Y2Ga3N5 (R-3m)

Y2Ga3N5 was built from Y2Sc3N5 (R-3m; itself made from ScN by substitution) by replacing Sc by Ga.

PBEsol: plane-wave DFT (Quantum ESPRESSO), gave the structure
MACE-MPA-0: machine-learned potential, relaxed for itself

Computing times, on virtual CPUs of a shared server
Method | k-points | One run
PBEsol (Quantum ESPRESSO) | 8×8×8 | 2.9 min on 8 CPUs
MACE-MPA-0 | n/a | under 1 s on 1 CPU
One run is the wall time to compute the 10-atom cell from scratch, at fixed geometry with those k-points, plus any analysis of its bands, orbitals and charges, which differs between methods.

A machine-learned potential finds that this structure, once disturbed, distorts and gains at least 48 meV per atom. In PBEsol, the valence edge lies off the points of symmetry and was only roughly located, which at times puts the hole mass 10% or more off.

Property | PBEsol | MACE-MPA-0
Band gap (eV) | 1.23 | n/a
Formation energy (eV/atom) | −0.742 | −0.604
Volume per atom (Å³) | 11.35 | 11.69
Harmonic-mean electron mass (m_e) | 0.339 | n/a
Harmonic-mean hole mass (m_e) | 0.66 | n/a

In PBEsol the gap is indirect; the valence edge is mainly N p; the conduction edge is mainly Y d and Ga s.

At 0 K, MACE-MPA-0 finds it unstable against strain.

data_Y2Ga3N5
_symmetry_space_group_name_H-M 'R-3m'
_symmetry_Int_Tables_number 166
_cell_length_a 3.22
_cell_length_b 3.22
_cell_length_c 37.905
_cell_angle_alpha 90
_cell_angle_beta 90
_cell_angle_gamma 120
loop_
_atom_site_label
_atom_site_fract_x
_atom_site_fract_y
_atom_site_fract_z
N1 0 0 0.1047
N2 0 0 0.3027
N3 0 0 0.5
Ga1 0 0 0.1982
Ga2 0 0 0
Y1 0 0 0.4009

Y has 6 N at 2.33 Å; Ga has 6 N at 2.19 to 2.21 Å.